Computed properties of CrMo2Fe6Si3 (Immm)

CrMo2Fe6Si3 was built from CrFe2Si (Fm-3m) by replacing 66.7% of the Cr by Mo in an ordered pattern.

Structure relaxed by PBEsol in a DFT program. Relaxed separately: the machine-learned potential MACE-MPA-0.

Computing times, on virtual CPUs of a shared AMD EPYC server
Method | k-points | One run
PBEsol | 12×12×12 | 2.3 min on 4 CPUs
MACE-MPA-0 | n/a | under 1 s on 1 CPU
PBEsol+DMFT (w2dynamics) | 8×8×8 | not given
One run is the wall time to compute the 12-atom cell from scratch, at fixed geometry with those k-points, plus any analysis of its bands, orbitals and charges, which differs between methods. DMFT's k-points and times are for primitive cells, which can have fewer atoms, and one run covers its bands and all the iterations of its loop.

The density of states is a broadened average over interpolated bands, and can be 20% or more from the value at the Fermi level itself. Bulk CrMo2Fe6Si3 was computed with parallel spins. At its relaxed geometry under PBEsol, the lower of two antiparallel starts ends about 15 meV per magnetic atom higher, and no other order was tried. The k-mesh alone changes the proportions of a cell here by 7.5%, so axial ratios and single lattice constants are uncertain by about that much.

data_CrMo2Fe6Si3
_symmetry_space_group_name_H-M 'Immm'
_symmetry_Int_Tables_number 71
_cell_length_a 4.067
_cell_length_b 5.479
_cell_length_c 12.191
_cell_angle_alpha 90
_cell_angle_beta 90
_cell_angle_gamma 90
loop_
_atom_site_label
_atom_site_fract_x
_atom_site_fract_y
_atom_site_fract_z
Si1 0 0.5 0.1651
Si2 0.5 0 0
Mo1 0 0 0.1659
Cr1 0 0 0.5
Fe1 0 0.2472 0.336
Fe2 0 0.2551 0

At 0 K, PBEsol finds no imaginary vibration at the zone centre.

Formation energy (eV/atom): PBEsol gives −0.270, MACE-MPA-0 gives −0.208
Spin moment per atom (μB): PBEsol gives 0.45
Volume per atom (Å³): PBEsol gives 11.32, MACE-MPA-0 gives 11.48
Bulk modulus (GPa): MACE-MPA-0 gives 255
Density of states within 0.4 eV of E_F (states/eV per atom): PBEsol gives 0.91

It has no band gap in PBEsol. Dynamical mean-field theory (PBEsol+DMFT in w2dynamics; U = 4.5 eV and J = 0.7 eV on Cr d; U = 6.6 eV and J = 0.82 eV on Fe d; U = 3.2 eV and J = 0.53 eV on Mo d) describes the paramagnet at 600 K. Such results depend on U and J. The paramagnet is a metal whose carriers scatter off the localised d electrons of Cr, so no mass enhancement is given. It has unscreened d moments of up to 1.9 μB.